Relaxed structures: TaNb2Mo3

One point defect at a time was put into TaNb2Mo3: Ta-on-Nb antisite (next to 4 Mo and 4 Nb); Ta-on-Mo antisite (site 2 of 3); Nb-on-Ta antisite. The perfect cell has 24 atoms. Its lattice was held, and the atoms relaxed.

TaNb2Mo3 (Pmma), relaxed in PBEsol:
{"group": "Pmma", "cell": {"a": 4.567, "b": 4.471, "c": 9.583}, "sites": [["Mo", "2e", 0.25, 0, 0.0831], ["Mo", "2e", 0.25, 0, 0.4164], ["Mo", "2e", 0.25, 0, 0.7505], ["Nb", "2f", 0.25, 0.5, 0.2497], ["Nb", "2f", 0.25, 0.5, 0.9163], ["Ta", "2f", 0.25, 0.5, 0.5839]]}

A neutral Ta-on-Nb antisite (next to 4 Mo and 4 Nb) in TaNb2Mo3 (Pmma), 24-atom cell, relaxed in r2SCAN:
24
Lattice="-4.6247 4.4815 0 4.6247 4.4815 0 0 -4.4815 -9.6539" pbc="T T T"
Mo -1.156 -0.001 -8.852
Mo 3.469 0.001 -8.852
Nb 1.161 -2.241 -8.842
Nb 1.151 2.241 -8.842
Nb -1.156 -2.241 -7.25
Mo -3.469 0 -7.243
Mo 1.156 0 -7.243
Nb -1.156 2.241 -7.237
Mo -1.156 0 -5.633
Ta -3.468 2.241 -5.636
Ta 1.156 2.241 -5.636
Mo -1.156 4.481 -5.633
Mo 1.156 0 -4.023
Ta -1.156 2.241 -4.008
Ta 3.469 2.241 -4.023
Mo 1.156 4.481 -4.023
Nb 1.161 2.241 -2.415
Mo -1.156 4.481 -2.41
Mo 3.469 4.481 -2.41
Nb 1.151 6.722 -2.415
Ta -1.156 2.241 -0.81
Mo -3.469 4.481 -0.801
Mo 1.156 4.481 -0.801
Nb -1.156 6.722 -0.81

A neutral Ta-on-Nb antisite (next to 4 Mo and 4 Nb) in TaNb2Mo3 (Pmma), 24-atom cell, relaxed in PBEsol:
24
Lattice="-4.5669 4.4709 0 4.5669 4.4709 0 0 -4.4709 -9.5833" pbc="T T T"
Nb 1.147 -2.235 -8.779
Mo -1.142 0 -8.786
Mo 3.425 0 -8.786
Nb 1.136 2.235 -8.779
Nb -1.142 -2.235 -7.198
Mo -3.425 0 -7.191
Mo 1.142 0 -7.191
Nb -1.142 2.235 -7.186
Mo -1.142 0 -5.592
Ta -3.425 2.235 -5.596
Ta 1.142 2.235 -5.596
Mo -1.142 4.471 -5.592
Mo 1.142 0 -3.992
Ta -1.142 2.235 -3.979
Ta 3.425 2.235 -3.992
Mo 1.142 4.471 -3.992
Nb 1.147 2.235 -2.396
Mo -1.142 4.471 -2.392
Mo 3.425 4.471 -2.392
Nb 1.136 6.706 -2.396
Ta -1.142 2.235 -0.802
Mo -3.425 4.471 -0.796
Mo 1.142 4.471 -0.796
Nb -1.142 6.706 -0.802

A neutral Ta-on-Mo antisite (site 2 of 3) in TaNb2Mo3 (Pmma), 24-atom cell, relaxed in r2SCAN:
24
Lattice="-4.6247 4.4815 0 4.6247 4.4815 0 0 -4.4815 -9.6539" pbc="T T T"
Nb 1.156 -2.273 -8.824
Mo -1.159 0 -8.841
Mo 3.471 0 -8.841
Nb 1.156 2.273 -8.824
Mo -3.469 0 -7.243
Mo 1.156 0 -7.246
Nb -1.156 2.241 -7.237
Nb 3.469 2.241 -7.237
Mo -1.156 0 -5.633
Ta -3.469 2.241 -5.637
Ta 1.156 2.24 -5.637
Mo -1.156 4.481 -5.633
Mo 1.156 0 -4.023
Ta -1.156 2.241 -4.022
Ta 3.469 2.241 -4.022
Mo 1.156 4.481 -4.019
Mo -1.154 0 -2.421
Nb 1.156 2.207 -2.432
Nb -3.469 2.274 -2.432
Mo -1.158 4.481 -2.421
Nb -1.156 2.241 -0.811
Mo -3.469 4.481 -0.801
Ta 1.156 4.481 -0.8
Nb -1.156 6.722 -0.811

A neutral Ta-on-Mo antisite (site 2 of 3) in TaNb2Mo3 (Pmma), 24-atom cell, relaxed in PBEsol:
24
Lattice="-4.5669 4.4709 0 4.5669 4.4709 0 0 -4.4709 -9.5833" pbc="T T T"
Nb 1.142 -2.263 -8.763
Mo -1.146 0 -8.776
Mo 3.43 0 -8.776
Nb 1.142 2.263 -8.763
Nb -1.142 -2.235 -7.187
Mo -3.425 0 -7.19
Mo 1.142 0 -7.19
Nb -1.142 2.235 -7.187
Mo -1.142 0 -5.593
Ta -3.425 2.236 -5.596
Ta 1.142 2.235 -5.596
Mo -1.142 4.471 -5.593
Mo 1.142 0 -3.993
Ta -1.142 2.235 -3.992
Ta 3.425 2.235 -3.992
Mo 1.142 4.471 -3.992
Mo -1.137 0 -2.403
Nb 1.142 2.207 -2.411
Nb -3.425 2.263 -2.411
Mo -1.146 4.471 -2.403
Nb -1.142 2.235 -0.803
Mo -3.425 4.471 -0.796
Ta 1.142 4.471 -0.795
Nb -1.142 6.706 -0.803

A neutral Nb-on-Ta antisite in TaNb2Mo3 (Pmma), 24-atom cell, relaxed in r2SCAN:
24
Lattice="-4.6247 4.4815 0 4.6247 4.4815 0 0 -4.4815 -9.6539" pbc="T T T"
Nb 1.156 -2.241 -8.854
Mo -1.156 0 -8.851
Mo 3.469 0 -8.851
Nb 1.156 2.241 -8.839
Nb -1.151 -2.241 -7.238
Mo -3.469 -0.001 -7.244
Mo 1.156 0.001 -7.244
Nb -1.162 2.241 -7.238
Mo -1.156 0 -5.633
Nb -3.469 2.241 -5.637
Ta 1.156 2.241 -5.636
Mo -1.156 4.481 -5.633
Mo 1.156 0 -4.022
Ta -1.161 2.241 -4.02
Ta 3.474 2.241 -4.02
Mo 1.156 4.481 -4.022
Nb 1.156 2.241 -2.418
Mo -1.156 4.481 -2.411
Mo 3.469 4.481 -2.411
Nb 1.156 6.722 -2.403
Nb -1.156 2.241 -0.81
Mo -3.469 4.481 -0.801
Mo 1.156 4.482 -0.801
Nb -1.156 6.722 -0.81

A neutral Nb-on-Ta antisite in TaNb2Mo3 (Pmma), 24-atom cell, relaxed in PBEsol:
24
Lattice="-4.5669 4.4709 0 4.5669 4.4709 0 0 -4.4709 -9.5833" pbc="T T T"
Nb 1.142 -2.235 -8.789
Mo -1.142 0 -8.786
Mo 3.425 0 -8.786
Nb 1.142 2.235 -8.777
Nb -1.136 -2.235 -7.187
Mo -3.425 0 -7.191
Mo 1.142 0 -7.191
Nb -1.148 2.235 -7.187
Mo -1.142 0 -5.592
Nb -3.425 2.235 -5.597
Ta 1.142 2.235 -5.596
Mo -1.142 4.471 -5.592
Mo 1.142 0 -3.992
Ta -1.147 2.235 -3.99
Ta 3.431 2.235 -3.99
Mo 1.142 4.471 -3.992
Nb 1.142 2.235 -2.397
Mo -1.142 4.471 -2.392
Mo 3.425 4.471 -2.392
Nb 1.142 6.706 -2.385
Nb -1.142 2.235 -0.802
Mo -3.425 4.471 -0.796
Mo 1.142 4.471 -0.796
Nb -1.142 6.706 -0.802
